Relaxed structures: SrH2

In SrH2, one Sr atom in 16 was replaced by Sc, Y or Ag. All runs used one cell of 48 atoms, in which the atoms and the lattice relaxed.

SrH2 (Fm-3m), relaxed in LDA (SIESTA):
{"group": "Fm-3m", "cell": {"a": 5.742}, "sites": [["H", "8c", 0.25, 0.25, 0.25], ["Sr", "4a", 0, 0, 0]]}

Sc substituting for Sr in SrH2 (Fm-3m), 1 in 16, relaxed in PBEsol (GPAW):
{"group": "Im-3m", "cell": {"a": 11.423}, "sites": [["H", "16f", 0.1091, 0.1091, 0.1091], ["H", "48k", 0.1263, 0.1263, 0.3732], ["Sc", "2a", 0, 0, 0], ["Sr", "6b", 0, 0, 0.5], ["Sr", "24h", 0, 0.2472, 0.2472]]}

Sc substituting for Sr in SrH2 (Fm-3m), 1 in 16, relaxed in LDA (SIESTA):
{"group": "Im-3m", "cell": {"a": 11.319}, "sites": [["H", "16f", 0.1094, 0.1094, 0.1094], ["H", "48k", 0.1264, 0.1264, 0.3734], ["Sc", "2a", 0, 0, 0], ["Sr", "6b", 0, 0, 0.5], ["Sr", "24h", 0, 0.2471, 0.2471]]}

Y substituting for Sr in SrH2 (Fm-3m), 1 in 16, relaxed in PBEsol (GPAW):
{"group": "Im-3m", "cell": {"a": 11.484}, "sites": [["H", "16f", 0.1143, 0.1143, 0.1143], ["H", "48k", 0.1259, 0.1259, 0.3735], ["Sr", "6b", 0, 0, 0.5], ["Sr", "24h", 0, 0.2489, 0.2489], ["Y", "2a", 0, 0, 0]]}

Y substituting for Sr in SrH2 (Fm-3m), 1 in 16, relaxed in LDA (SIESTA):
{"group": "Im-3m", "cell": {"a": 11.38}, "sites": [["H", "16f", 0.1148, 0.1148, 0.1148], ["H", "48k", 0.1259, 0.1259, 0.3736], ["Sr", "6b", 0, 0, 0.5], ["Sr", "24h", 0, 0.2489, 0.2489], ["Y", "2a", 0, 0, 0]]}

Ag substituting for Sr in SrH2 (Fm-3m), 1 in 16, relaxed in PBEsol (GPAW):
{"group": "R3m", "cell": {"a": 16.26, "c": 10.117}, "sites": [["Ag", "3a", 0, 0, 0.0966], ["H", "3a", 0, 0, 0.2792], ["H", "3a", 0, 0, 0.7234], ["H", "9b", 0.0831, 0.1661, 0.4209], ["H", "9b", 0.1097, 0.2195, 0.888], ["H", "9b", 0.1309, 0.0654, 0.0779], ["H", "9b", 0.1671, 0.3341, 0.0913], ["H", "9b", 0.1688, 0.3376, 0.5845], ["H", "9b", 0.1707, 0.0853, 0.5834], ["H", "18c", 0.0814, 0.4104, 0.4127], ["H", "18c", 0.0868, 0.4167, 0.9133], ["Sr", "9b", 0.0027, 0.5014, 0.0002], ["Sr", "9b", 0.0834, 0.1668, 0.6695], ["Sr", "9b", 0.1686, 0.0843, 0.3385], ["Sr", "18c", 0.0019, 0.2489, 0.9983]]}

Ag substituting for Sr in SrH2 (Fm-3m), 1 in 16, relaxed in LDA (SIESTA):
{"group": "R3m", "cell": {"a": 16.097, "c": 10.019}, "sites": [["Ag", "3a", 0, 0, 0.0948], ["H", "3a", 0, 0, 0.2788], ["H", "3a", 0, 0, 0.7281], ["H", "9b", 0.0831, 0.1662, 0.4211], ["H", "9b", 0.1103, 0.5552, 0.5531], ["H", "9b", 0.1314, 0.0657, 0.0755], ["H", "9b", 0.1671, 0.3342, 0.0916], ["H", "9b", 0.1686, 0.3371, 0.584], ["H", "9b", 0.1703, 0.0852, 0.5829], ["H", "18c", 0.0814, 0.4102, 0.4123], ["H", "18c", 0.0867, 0.4165, 0.9131], ["Sr", "9b", 0.0029, 0.5015, 0], ["Sr", "9b", 0.0834, 0.1667, 0.6698], ["Sr", "9b", 0.1685, 0.0842, 0.3375], ["Sr", "18c", 0.0017, 0.2485, 0.9983]]}
